Relaxed structures: LiSr3NbO6

In LiSr3NbO6, every Nb atom was replaced by Sb or Ta. Each began in the structure of LiSr3NbO6, and the atoms and the lattice relaxed within its symmetry.

LiSr3NbO6 (R-3c), relaxed in PBE:
{"group": "R-3c", "cell": {"a": 9.873, "c": 11.254}, "sites": [["Li", "6a", 0, 0, 0.25], ["Nb", "6b", 0, 0, 0], ["O", "36f", 0.0255, 0.1767, 0.8957], ["Sr", "18e", 0, 0.3515, 0.75]]}

LiSr3SbO6 (R-3c), relaxed in PBE:
{"group": "R-3c", "cell": {"a": 9.879, "c": 11.318}, "sites": [["Li", "6a", 0, 0, 0.25], ["O", "36f", 0.0255, 0.1771, 0.8952], ["Sb", "6b", 0, 0, 0], ["Sr", "18e", 0, 0.3498, 0.75]]}

LiSr3TaO6 (R-3c), relaxed in PBE:
{"group": "R-3c", "cell": {"a": 9.888, "c": 11.265}, "sites": [["Li", "6a", 0, 0, 0.25], ["O", "36f", 0.026, 0.1767, 0.8959], ["Sr", "18e", 0, 0.3499, 0.75], ["Ta", "6b", 0, 0, 0]]}
